Relaxed structures: GaP

One point defect at a time was put into GaP: Ga vacancy; P interstitial. The perfect cell has 32 atoms. Its lattice was held, and the atoms relaxed.

A neutral Ga vacancy in GaP (F-43m), 32-atom cell, spin-polarized, relaxed in r2SCAN+D3(BJ):
{"group": "I-43m", "cell": {"a": 10.854}, "sites": [["Ga", "6b", 0, 0, 0.5], ["Ga", "24g", 0.0007, 0.2472, 0.2472], ["P", "8c", 0.1199, 0.1199, 0.1199], ["P", "24g", 0.1253, 0.3743, 0.3743]]}

A neutral P interstitial in GaP (F-43m), 32-atom cell, relaxed in r2SCAN:
33
Lattice="5.4517 -5.4517 -5.4517 5.4517 5.4517 5.4517 5.4517 -5.4517 5.4517" pbc="T T T"
Ga 5.421 -3.503 -2.756
P 6.912 -4.281 -1.266
Ga 2.776 -2.765 -0.006
Ga 8.175 -2.7 -0.002
Ga 8.267 -8.183 0.089
P 9.426 0.991 1.249
P 6.859 -6.837 1.42
P 4.15 -4.096 1.356
P 9.533 -4.051 1.355
P 6.759 -1.418 1.362
P 4.081 1.356 1.424
P 10.448 -6.847 2.271
Ga 5.431 -2.738 2.741
Ga 10.919 -2.748 2.742
Ga 2.791 -0.113 2.732
Ga 8.102 -5.336 2.761
Ga 8.114 -0.169 2.77
P 6.875 1.395 4.014
P 4.087 4.033 4.033
P 6.74 -4.057 4.149
P 12.31 -4.056 4.132
P 4.146 -1.385 4.134
P 9.545 -1.437 4.13
P 9.444 -6.584 4.254
Ga 5.487 0.115 5.376
Ga 5.496 5.282 5.388
Ga 10.942 -5.367 5.528
Ga 8.172 -2.765 5.501
Ga 10.91 -0.113 5.516
P 6.98 -1.132 6.718
P 6.855 4.015 6.819
Ga 10.919 -2.738 8.156
Ga 8.254 0.085 8.216

A neutral P interstitial in GaP (F-43m), 32-atom cell, relaxed in PBE:
33
Lattice="5.5061 -5.5061 -5.5061 5.5061 5.5061 5.5061 5.5061 -5.5061 5.5061" pbc="T T T"
Ga 5.479 -3.54 -2.78
P 6.986 -4.327 -1.273
Ga 2.813 -2.787 -0.013
Ga 8.267 -2.734 0.008
Ga 8.367 -8.252 0.108
P 9.522 0.992 1.263
P 6.926 -6.901 1.438
P 4.186 -4.143 1.369
P 9.636 -4.106 1.377
P 6.825 -1.436 1.373
P 4.122 1.364 1.433
P 10.518 -6.923 2.259
Ga 8.173 -5.381 2.798
Ga 5.48 -2.768 2.765
Ga 11.031 -2.776 2.772
Ga 8.193 -0.176 2.797
Ga 2.817 -0.115 2.757
P 6.95 1.413 4.049
P 4.126 4.07 4.072
P 6.802 -4.093 4.197
P 12.444 -4.081 4.184
P 9.636 -1.454 4.173
P 4.191 -1.394 4.173
P 9.556 -6.648 4.273
Ga 5.551 0.125 5.42
Ga 5.55 5.33 5.44
Ga 11.06 -5.416 5.575
Ga 8.246 -2.787 5.566
Ga 11.016 -0.115 5.57
P 7.026 -1.142 6.803
P 6.926 4.052 6.883
Ga 11.025 -2.768 8.233
Ga 8.328 0.09 8.307

A neutral P interstitial in GaP (F-43m), 32-atom cell, relaxed in r2SCAN+D3(BJ):
33
Lattice="5.4272 -5.4272 -5.4272 5.4272 5.4272 5.4272 5.4272 -5.4272 5.4272" pbc="T T T"
Ga 5.396 -3.488 -2.745
P 6.882 -4.258 -1.259
Ga 2.765 -2.755 -0.006
Ga 8.138 -2.685 -0.002
Ga 8.232 -8.145 0.092
P 9.382 0.983 1.241
P 4.132 -4.079 1.349
P 9.489 -4.032 1.349
P 6.83 -6.805 1.414
P 6.727 -1.413 1.355
P 4.062 1.348 1.418
P 10.396 -6.812 2.256
Ga 8.064 -5.31 2.749
Ga 5.404 -2.725 2.729
Ga 10.87 -2.737 2.729
Ga 2.777 -0.112 2.721
Ga 8.076 -0.171 2.76
P 6.846 1.39 3.995
P 6.708 -4.037 4.132
P 12.256 -4.035 4.115
P 4.128 -1.378 4.117
P 9.502 -1.432 4.112
P 9.401 -6.556 4.237
Ga 5.463 0.117 5.35
Ga 5.474 5.256 5.363
Ga 10.895 -5.342 5.503
Ga 8.134 -2.755 5.478
Ga 10.861 -0.112 5.491
P 6.95 -1.129 6.688
P 6.826 3.995 6.788
Ga 10.87 -2.725 8.118
Ga 8.216 0.085 8.182
P 9.496 -1.413 9.441
